Relaxed structures: CaYAgS3

In CaYAgS3, one S atom in 18 (next to 4 Ag and 2 Y) was replaced by As, Te or Bi. All runs used one cell of 36 atoms, in which the atoms and the lattice relaxed.

CaYAgS3 (C2/m), relaxed in r2SCAN:
{"group": "C2/m", "cell": {"a": 17.181, "b": 3.88, "c": 8.195, "beta": 103.93}, "sites": [["Ag", "4i", 0.0249, 0, 0.7146], ["Ca", "4i", 0.131, 0.5, 0.0712], ["S", "2a", 0, 0, 0], ["S", "2d", 0, 0.5, 0.5], ["S", "4i", 0.1711, 0, 0.3538], ["S", "4i", 0.1826, 0, 0.8328], ["Y", "4i", 0.1652, 0.5, 0.5906]]}

CaYAgS3 (C2/m), relaxed in PBEsol:
{"group": "C2/m", "cell": {"a": 17.052, "b": 3.831, "c": 8.022, "beta": 103.68}, "sites": [["Ag", "4i", 0.0308, 0, 0.7157], ["Ca", "4i", 0.1298, 0.5, 0.0728], ["S", "2a", 0, 0, 0], ["S", "2d", 0, 0.5, 0.5], ["S", "4i", 0.1711, 0, 0.3527], ["S", "4i", 0.1836, 0, 0.8382], ["Y", "4i", 0.1652, 0.5, 0.5916]]}

As substituting for S (next to 4 Ag and 2 Y) in CaYAgS3 (C2/m), 1 in 18, relaxed in r2SCAN:
{"group": "P-1", "cell": {"a": 9.033, "b": 10.44, "c": 10.454, "alpha": 112.54, "beta": 114.47, "gamma": 93.56}, "sites": [["Ag", "2i", 0.2777, 0.7932, 0.7406], ["Ag", "2i", 0.2832, 0.1166, 0.0633], ["Ag", "2i", 0.298, 0.4504, 0.4081], ["As", "1d", 0.5, 0, 0], ["Ca", "2i", 0.0708, 0.0583, 0.3215], ["Ca", "2i", 0.0713, 0.3932, 0.656], ["Ca", "2i", 0.0752, 0.7283, 0.9875], ["S", "1a", 0, 0, 0], ["S", "2i", 0.0057, 0.3372, 0.3365], ["S", "2i", 0.1625, 0.2391, 0.8716], ["S", "2i", 0.1628, 0.9036, 0.5358], ["S", "2i", 0.1685, 0.5674, 0.2102], ["S", "2i", 0.3535, 0.6106, 0.9577], ["S", "2i", 0.3535, 0.9448, 0.292], ["S", "2i", 0.3536, 0.2825, 0.6198], ["S", "2i", 0.4959, 0.673, 0.6731], ["Y", "2i", 0.4051, 0.1371, 0.7993], ["Y", "2i", 0.4081, 0.8021, 0.4712], ["Y", "2i", 0.4083, 0.4672, 0.1364]]}

As substituting for S (next to 4 Ag and 2 Y) in CaYAgS3 (C2/m), 1 in 18, relaxed in PBEsol:
{"group": "P-1", "cell": {"a": 8.866, "b": 10.334, "c": 10.353, "alpha": 112.76, "beta": 114.23, "gamma": 93.86}, "sites": [["Ag", "2i", 0.2733, 0.7981, 0.7314], ["Ag", "2i", 0.2792, 0.1224, 0.0538], ["Ag", "2i", 0.3016, 0.457, 0.4055], ["As", "1d", 0.5, 0, 0], ["Ca", "2i", 0.0735, 0.3957, 0.6555], ["Ca", "2i", 0.0739, 0.0604, 0.3213], ["Ca", "2i", 0.0779, 0.7312, 0.9864], ["S", "1a", 0, 0, 0], ["S", "2i", 0.0078, 0.3377, 0.3371], ["S", "2i", 0.1556, 0.239, 0.8677], ["S", "2i", 0.1566, 0.9031, 0.532], ["S", "2i", 0.1637, 0.5653, 0.2087], ["S", "2i", 0.353, 0.2829, 0.6193], ["S", "2i", 0.3533, 0.6109, 0.9577], ["S", "2i", 0.3535, 0.9445, 0.2918], ["S", "2i", 0.4965, 0.6764, 0.6767], ["Y", "2i", 0.4028, 0.1372, 0.7977], ["Y", "2i", 0.4067, 0.4665, 0.1357], ["Y", "2i", 0.4067, 0.8015, 0.4711]]}

Te substituting for S (next to 4 Ag and 2 Y) in CaYAgS3 (C2/m), 1 in 18, relaxed in r2SCAN:
{"group": "P-1", "cell": {"a": 9.043, "b": 10.495, "c": 10.529, "alpha": 112.48, "beta": 93.73, "gamma": 114.47}, "sites": [["Ag", "2i", 0.2712, 0.4478, 0.484], ["Ag", "2i", 0.2713, 0.0616, 0.1353], ["Ag", "2i", 0.2933, 0.7088, 0.7412], ["Ca", "2i", 0.0679, 0.3169, 0.0578], ["Ca", "2i", 0.0701, 0.656, 0.3926], ["Ca", "2i", 0.0785, 0.9913, 0.7276], ["S", "1a", 0, 0, 0], ["S", "2i", 0.0091, 0.6762, 0.6748], ["S", "2i", 0.1603, 0.8677, 0.2429], ["S", "2i", 0.1664, 0.5407, 0.9021], ["S", "2i", 0.1692, 0.2112, 0.5688], ["S", "2i", 0.35, 0.6167, 0.2841], ["S", "2i", 0.3558, 0.2922, 0.9424], ["S", "2i", 0.3569, 0.9606, 0.6106], ["S", "2i", 0.4634, 0.3346, 0.3316], ["Te", "1d", 0.5, 0, 0], ["Y", "2i", 0.3989, 0.7901, 0.1428], ["Y", "2i", 0.4079, 0.1394, 0.4663], ["Y", "2i", 0.4096, 0.4727, 0.8033]]}

Te substituting for S (next to 4 Ag and 2 Y) in CaYAgS3 (C2/m), 1 in 18, relaxed in PBEsol:
{"group": "P-1", "cell": {"a": 8.886, "b": 10.415, "c": 10.417, "alpha": 112.76, "beta": 93.96, "gamma": 114.18}, "sites": [["Ag", "2i", 0.2717, 0.7045, 0.7801], ["Ag", "2i", 0.2728, 0.0663, 0.1436], ["Ag", "2i", 0.2841, 0.3955, 0.4631], ["Ca", "2i", 0.072, 0.3164, 0.0619], ["Ca", "2i", 0.0748, 0.6563, 0.3991], ["Ca", "2i", 0.0817, 0.9894, 0.7304], ["S", "1a", 0, 0, 0], ["S", "2i", 0.0008, 0.3314, 0.3342], ["S", "2i", 0.1553, 0.8674, 0.2407], ["S", "2i", 0.1555, 0.5306, 0.903], ["S", "2i", 0.1618, 0.2046, 0.5692], ["S", "2i", 0.3502, 0.6158, 0.2841], ["S", "2i", 0.3567, 0.2924, 0.9437], ["S", "2i", 0.3574, 0.9615, 0.6122], ["S", "2i", 0.499, 0.3342, 0.3338], ["Te", "1d", 0.5, 0, 0], ["Y", "2i", 0.3955, 0.7885, 0.1417], ["Y", "2i", 0.4073, 0.4714, 0.8015], ["Y", "2i", 0.4075, 0.1374, 0.4667]]}

Bi substituting for S (next to 4 Ag and 2 Y) in CaYAgS3 (C2/m), 1 in 18, relaxed in r2SCAN:
36
Lattice="-1.9264 3.8897 7.8621 -8.7744 5.8059 -0.0458 -8.7968 -5.8405 -0.0622" pbc="T T T"
S -8.905 -1.993 -0.046
Ca -6.525 0.012 0.495
Ca -6.524 3.859 0.461
Ca -6.771 -3.905 0.581
S -12.419 -1.944 1.219
S -3.607 -0.041 1.273
S -12.169 1.91 1.315
Ag -9.281 4.946 2.035
Ag -9.268 -1.076 2.137
Ag -9.655 1.959 2.34
S -6.401 -1.905 2.747
S -15.171 -0.055 2.698
S -6.61 1.932 2.754
Bi -9.59 -3.906 3.029
Y -3.894 1.932 3.144
Y -12.491 -0.058 3.17
Y -12.492 3.877 3.16
S -9.877 -0.083 4.226
S -9.859 4.012 4.158
Y -15.695 1.927 4.61
Y -7.045 3.894 4.644
Y -7.071 -0.022 4.668
S -13.023 1.916 5.033
S -13.132 5.812 5.039
S -4.349 3.847 5.094
Ag -9.975 -2.518 5.417
Ag -9.991 6.357 5.465
Ag -9.624 2.013 5.651
S -16.028 3.873 6.494
S -7.207 5.816 6.53
S -7.213 1.923 6.571
Ca -12.94 3.861 7.249
Ca -12.874 7.716 7.234
Ca -13.007 -0.029 7.344
S -10.754 -1.925 7.712
S -10.693 5.753 7.795

Bi substituting for S (next to 4 Ag and 2 Y) in CaYAgS3 (C2/m), 1 in 18, relaxed in PBEsol:
36
Lattice="-1.8821 3.8452 7.7129 -8.6483 5.7165 -0.0521 -8.6994 -5.7944 -0.0763" pbc="T T T"
S -8.83 -1.997 -0.048
Ca -6.439 0.008 0.484
Ca -6.453 3.805 0.452
Ca -6.693 -3.873 0.562
S -12.276 -1.958 1.151
S -3.553 -0.05 1.222
S -12.025 1.856 1.237
Ag -9.156 4.808 2.002
Ag -9.097 -1.042 2.123
Ag -9.595 1.892 2.288
S -14.989 -0.091 2.615
S -6.343 -1.88 2.669
S -6.529 1.902 2.679
Bi -9.461 -3.884 2.866
Y -12.329 -0.093 3.078
Y -3.839 1.9 3.085
Y -12.327 3.798 3.076
S -9.759 3.94 4.122
S -9.78 -0.082 4.186
Y -15.492 1.877 4.495
Y -6.959 3.836 4.541
Y -6.986 -0.021 4.571
S -12.847 1.858 4.922
S -12.945 5.71 4.936
S -4.279 3.796 5.004
Ag -9.797 -2.499 5.278
Ag -9.729 6.253 5.347
Ag -9.407 1.972 5.585
S -15.826 3.797 6.369
S -7.108 5.742 6.413
S -7.069 1.895 6.476
Ca -12.755 3.782 7.092
Ca -12.644 7.593 7.074
Ca -12.848 -0.063 7.17
S -10.613 -1.929 7.553
S -10.535 5.662 7.634
